Relaxed structures: C10H14O4Pt

In C10H14O4Pt, every Pt atom was replaced by Ni or Pd. Each began in the structure of C10H14O4Pt, and the atoms and the lattice relaxed within its symmetry.

C10H14O4Pt (P-1), relaxed in r2SCAN+rVV10:
{"group": "P-1", "cell": {"a": 5.702, "b": 6.782, "c": 7.895, "alpha": 82.8, "beta": 70.16, "gamma": 65.34}, "sites": [["C", "2i", 0.1781, 0.4095, 0.2651], ["C", "2i", 0.3666, 0.8216, 0.2083], ["C", "2i", 0.4245, 0.2895, 0.9443], ["C", "2i", 0.4269, 0.7991, 0.3819], ["C", "2i", 0.4342, 0.2863, 0.1189], ["H", "2i", 0.0411, 0.3258, 0.2951], ["H", "2i", 0.0742, 0.5734, 0.2223], ["H", "2i", 0.2242, 0.4176, 0.3863], ["H", "2i", 0.23, 0.3892, 0.9254], ["H", "2i", 0.2419, 0.8692, 0.495], ["H", "2i", 0.4401, 0.1183, 0.6282], ["H", "2i", 0.4631, 0.3719, 0.5941], ["O", "2i", 0.121, 0.9467, 0.2159], ["O", "2i", 0.3566, 0.8175, 0.8295], ["Pt", "1a", 0, 0, 0]]}

C10H14O4Pt (P-1), relaxed in r2SCAN+rVV10+SOC:
{"group": "P-1", "cell": {"a": 5.696, "b": 6.777, "c": 7.898, "alpha": 83.17, "beta": 70.32, "gamma": 65.44}, "sites": [["C", "2i", 0.1781, 0.4098, 0.266], ["C", "2i", 0.3677, 0.8217, 0.2076], ["C", "2i", 0.4235, 0.2893, 0.9452], ["C", "2i", 0.4282, 0.7991, 0.381], ["C", "2i", 0.4338, 0.2864, 0.1196], ["H", "2i", 0.041, 0.3262, 0.2958], ["H", "2i", 0.0739, 0.5736, 0.2239], ["H", "2i", 0.2248, 0.4181, 0.387], ["H", "2i", 0.2287, 0.3888, 0.9266], ["H", "2i", 0.2434, 0.8706, 0.4939], ["H", "2i", 0.4369, 0.1199, 0.6287], ["H", "2i", 0.4638, 0.372, 0.5951], ["O", "2i", 0.1219, 0.9466, 0.2154], ["O", "2i", 0.3564, 0.8172, 0.8294], ["Pt", "1a", 0, 0, 0]]}

C10H14O4Ni (P-1), relaxed in r2SCAN+rVV10:
{"group": "P-1", "cell": {"a": 4.933, "b": 7.078, "c": 7.886, "alpha": 87.94, "beta": 71.86, "gamma": 72.71}, "sites": [["C", "2i", 0.1706, 0.383, 0.2734], ["C", "2i", 0.368, 0.8203, 0.2024], ["C", "2i", 0.4059, 0.2829, 0.948], ["C", "2i", 0.4216, 0.8013, 0.38], ["C", "2i", 0.432, 0.2722, 0.1192], ["H", "2i", 0.0172, 0.6748, 0.7144], ["H", "2i", 0.1002, 0.5408, 0.2502], ["H", "2i", 0.1991, 0.3756, 0.9309], ["H", "2i", 0.2232, 0.8802, 0.488], ["H", "2i", 0.2279, 0.3638, 0.3969], ["H", "2i", 0.3963, 0.1378, 0.6256], ["H", "2i", 0.4928, 0.6451, 0.4077], ["Ni", "1a", 0, 0, 0], ["O", "2i", 0.1137, 0.9352, 0.2009], ["O", "2i", 0.3368, 0.8311, 0.8422]]}

C10H14O4Ni (P-1), relaxed in rVV10:
{"group": "P-1", "cell": {"a": 4.889, "b": 7.226, "c": 7.886, "alpha": 81.49, "beta": 72.01, "gamma": 73.4}, "sites": [["C", "2i", 0.1937, 0.1998, 0.3838], ["C", "2i", 0.3528, 0.2848, 0.0539], ["C", "2i", 0.4262, 0.1815, 0.2053], ["C", "2i", 0.4406, 0.3847, 0.7266], ["C", "2i", 0.4512, 0.7258, 0.1188], ["H", "2i", 0.0099, 0.1439, 0.3777], ["H", "2i", 0.1018, 0.3529, 0.414], ["H", "2i", 0.1287, 0.3775, 0.0713], ["H", "2i", 0.2633, 0.3275, 0.7123], ["H", "2i", 0.2833, 0.1186, 0.4918], ["H", "2i", 0.3473, 0.5391, 0.7508], ["H", "2i", 0.3769, 0.6321, 0.3972], ["Ni", "1a", 0, 0, 0], ["O", "2i", 0.1798, 0.8299, 0.1595], ["O", "2i", 0.3173, 0.9351, 0.7956]]}

C10H14O4Ni (P-1), relaxed in r2SCAN+rVV10+SOC:
{"group": "P-1", "cell": {"a": 4.881, "b": 7.12, "c": 7.84, "alpha": 81.88, "beta": 72.2, "gamma": 72.84}, "sites": [["C", "2i", 0.1954, 0.1993, 0.3817], ["C", "2i", 0.3478, 0.2802, 0.0525], ["C", "2i", 0.4268, 0.1798, 0.2035], ["C", "2i", 0.4352, 0.3779, 0.726], ["C", "2i", 0.455, 0.7314, 0.1194], ["H", "2i", 0.0171, 0.139, 0.3753], ["H", "2i", 0.0958, 0.3546, 0.4105], ["H", "2i", 0.1207, 0.3696, 0.0694], ["H", "2i", 0.2316, 0.3419, 0.7276], ["H", "2i", 0.2873, 0.1212, 0.49], ["H", "2i", 0.3817, 0.5367, 0.7379], ["H", "2i", 0.3959, 0.6624, 0.4003], ["Ni", "1a", 0, 0, 0], ["O", "2i", 0.1825, 0.8329, 0.158], ["O", "2i", 0.3146, 0.9334, 0.7981]]}

C10H14O4Pd (P-1), relaxed in r2SCAN+rVV10:
{"group": "P-1", "cell": {"a": 5.203, "b": 6.977, "c": 7.875, "alpha": 81.43, "beta": 70.87, "gamma": 71.45}, "sites": [["C", "2i", 0.1874, 0.207, 0.3841], ["C", "2i", 0.3583, 0.2803, 0.0539], ["C", "2i", 0.4221, 0.1818, 0.2093], ["C", "2i", 0.4234, 0.3858, 0.7302], ["C", "2i", 0.4574, 0.7261, 0.1215], ["H", "2i", 0.0218, 0.1481, 0.3738], ["H", "2i", 0.091, 0.3675, 0.4109], ["H", "2i", 0.1398, 0.3696, 0.0711], ["H", "2i", 0.2365, 0.342, 0.7363], ["H", "2i", 0.2644, 0.1267, 0.4954], ["H", "2i", 0.3573, 0.5491, 0.7461], ["H", "2i", 0.418, 0.6498, 0.4], ["O", "2i", 0.1934, 0.8217, 0.1711], ["O", "2i", 0.3353, 0.9323, 0.7818], ["Pd", "1a", 0, 0, 0]]}

C10H14O4Pd (P-1), relaxed in rVV10:
{"group": "P-1", "cell": {"a": 5.302, "b": 7.034, "c": 7.881, "alpha": 81.64, "beta": 70.45, "gamma": 70.77}, "sites": [["C", "2i", 0.1828, 0.2063, 0.3893], ["C", "2i", 0.3571, 0.2841, 0.0577], ["C", "2i", 0.4178, 0.1831, 0.2132], ["C", "2i", 0.4236, 0.3937, 0.7328], ["C", "2i", 0.4591, 0.7205, 0.119], ["H", "2i", 0.0217, 0.147, 0.3777], ["H", "2i", 0.0825, 0.3666, 0.4195], ["H", "2i", 0.1402, 0.3754, 0.0759], ["H", "2i", 0.2563, 0.3376, 0.7269], ["H", "2i", 0.2589, 0.1251, 0.5005], ["H", "2i", 0.3329, 0.5553, 0.7592], ["H", "2i", 0.4107, 0.6274, 0.397], ["O", "2i", 0.1949, 0.8177, 0.1711], ["O", "2i", 0.3402, 0.9334, 0.7781], ["Pd", "1a", 0, 0, 0]]}

C10H14O4Pd (P-1), relaxed in r2SCAN+rVV10+SOC:
{"group": "P-1", "cell": {"a": 5.207, "b": 6.977, "c": 7.868, "alpha": 81.49, "beta": 70.88, "gamma": 71.36}, "sites": [["C", "2i", 0.1871, 0.2062, 0.3844], ["C", "2i", 0.3577, 0.28, 0.0542], ["C", "2i", 0.4217, 0.1815, 0.2096], ["C", "2i", 0.4226, 0.3861, 0.7305], ["C", "2i", 0.458, 0.726, 0.1213], ["H", "2i", 0.022, 0.1475, 0.3737], ["H", "2i", 0.0902, 0.3668, 0.4119], ["H", "2i", 0.1389, 0.3688, 0.0714], ["H", "2i", 0.2348, 0.3438, 0.737], ["H", "2i", 0.264, 0.1257, 0.4958], ["H", "2i", 0.3584, 0.5495, 0.746], ["H", "2i", 0.4193, 0.6502, 0.3998], ["O", "2i", 0.1938, 0.8212, 0.1709], ["O", "2i", 0.3354, 0.9323, 0.7816], ["Pd", "1a", 0, 0, 0]]}
